Relaxed structures: Cd3Hg2S3Se2

In Cd3Hg2S3Se2, one Hg atom in 6 was replaced by In or Tl. All runs used one cell of 30 atoms, in which the atoms and the lattice relaxed.

Cd3Hg2S3Se2 (C2), relaxed in r2SCAN:
{"group": "C2", "cell": {"a": 13.398, "b": 5.999, "c": 9.48, "beta": 134.92}, "sites": [["Cd", "2a", 0, 0.7811, 0], ["Cd", "4c", 0.1986, 0.8003, 0.6074], ["Hg", "4c", 0.1032, 0.3095, 0.801], ["S", "2b", 0, 0.5537, 0.5], ["S", "4c", 0.2016, 0.5507, 0.1006], ["Se", "4c", 0.0997, 0.047, 0.2993]]}

In substituting for Hg in Cd3Hg2S3Se2 (C2), 1 in 6, relaxed in r2SCAN:
30
Lattice="-6.7165 -0.0004 6.7349 6.7307 0.004 6.749 -6.7207 9.0198 -0.0047" pbc="T T T"
S -4.741 6.319 0.675
Hg -2.629 1.932 1.335
Se -0.659 0.268 2.014
Cd -5.308 4.797 2.628
S -3.374 3.325 3.364
Cd -1.428 4.804 4.074
Cd -8.135 7.862 4.108
Se 0.659 3.307 4.735
Se -6.005 6.324 4.74
Hg -3.989 1.844 5.398
In -3.99 7.869 5.4
S -2.091 6.354 6.043
S -2.022 0.309 6.095
Cd 0.013 1.697 6.737
Cd -0.005 7.735 6.71
Cd -6.7 4.681 6.772
S 2.087 0.281 7.361
S -4.68 3.283 7.432
Hg -9.456 7.805 8.034
Hg -2.752 4.834 8.14
Se -0.661 3.283 8.758
Se -7.373 6.298 8.759
Cd -5.322 1.808 9.411
Cd -5.28 7.81 9.368
S -3.321 6.368 10.119
S -3.367 0.284 10.173
Cd -1.389 1.811 10.843
Se 0.689 0.28 11.43
Hg -4 4.894 12.131
S -2.006 3.352 12.771

In substituting for Hg in Cd3Hg2S3Se2 (C2), 1 in 6, relaxed in PBEsol:
30
Lattice="-6.6627 -0.0004 6.6736 6.6714 0.0035 6.6823 -6.6645 8.9422 -0.0023" pbc="T T T"
S -4.689 6.264 0.667
Hg -2.628 1.898 1.32
Se -0.657 0.269 1.995
Cd -5.258 4.755 2.603
S -3.343 3.29 3.333
Cd -1.416 4.761 4.033
Cd -8.071 7.792 4.07
Se 0.658 3.28 4.692
Se -5.971 6.259 4.692
Hg -3.956 1.833 5.349
In -3.959 7.8 5.349
S -2.014 0.305 6.035
S -2.061 6.287 5.992
Cd 0.003 1.679 6.672
Cd -6.649 4.636 6.711
Cd -0.001 7.664 6.651
S 2.059 0.288 7.307
S -4.64 3.259 7.359
Hg -9.382 7.752 7.972
Hg -2.728 4.801 8.051
Se -0.66 3.26 8.673
Se -7.319 6.248 8.676
Cd -5.281 1.798 9.321
Cd -5.24 7.739 9.288
S -3.3 6.304 10.024
S -3.337 0.292 10.059
Cd -1.381 1.8 10.741
Se 0.68 0.282 11.327
Hg -3.963 4.85 12.02
S -2 3.317 12.659

Tl substituting for Hg in Cd3Hg2S3Se2 (C2), 1 in 6, relaxed in r2SCAN:
30
Lattice="-6.7337 -0.0003 6.7568 6.7285 -0.008 6.7516 -6.7362 9.0358 -0.003" pbc="T T T"
S -4.661 6.321 0.683
Hg -2.729 1.885 1.371
Se -0.678 0.288 2.017
Cd -5.302 4.805 2.628
S -3.357 3.35 3.398
Cd -1.376 4.789 4.104
Cd -8.189 7.834 4.063
Se 0.697 3.258 4.717
Se -6.159 6.243 4.69
Hg -4.01 1.866 5.405
Tl -3.991 7.893 5.408
S -2.036 0.31 6.031
S -1.94 6.234 6.123
Cd -0.036 1.712 6.751
Cd -6.77 4.692 6.755
Cd 0.032 7.698 6.786
S -4.712 3.339 7.403
S 1.976 0.371 7.551
Hg -9.423 7.886 8.044
Hg -2.746 4.848 8.149
Se -0.671 3.295 8.776
Se -7.414 6.289 8.779
Cd -5.325 1.827 9.355
Cd -5.367 7.835 9.455
S -3.325 0.397 10.002
S -3.416 6.339 10.134
Cd -1.395 1.826 10.855
Se 0.652 0.279 11.534
Hg -4.013 4.861 12.167
S -2.064 3.289 12.836

Tl substituting for Hg in Cd3Hg2S3Se2 (C2), 1 in 6, relaxed in PBEsol:
30
Lattice="-6.6783 -0.0007 6.6951 6.6741 -0.0058 6.6909 -6.6796 8.9541 -0.0022" pbc="T T T"
S -4.623 6.265 0.675
Hg -2.706 1.867 1.353
Se -0.67 0.289 1.999
Cd -5.255 4.758 2.6
S -3.328 3.315 3.364
Cd -8.121 7.767 4.03
Cd -1.369 4.75 4.062
Se -6.106 6.185 4.648
Se 0.69 3.238 4.68
Hg -3.97 1.851 5.358
Tl -3.967 7.816 5.358
S -2.023 0.305 5.983
S -1.934 6.188 6.064
Cd -0.036 1.691 6.688
Cd -6.708 4.643 6.699
Cd 0.031 7.632 6.722
S -4.666 3.306 7.34
S 1.97 0.365 7.471
Hg -9.357 7.815 7.98
Hg -2.724 4.81 8.069
Se -0.666 3.267 8.695
Se -7.352 6.237 8.696
Cd -5.28 1.813 9.28
Cd -5.316 7.763 9.366
S -3.299 0.387 9.927
S -3.382 6.283 10.041
Cd -1.381 1.811 10.761
Se 0.654 0.281 11.427
Hg -3.973 4.823 12.055
S -2.045 3.265 12.719
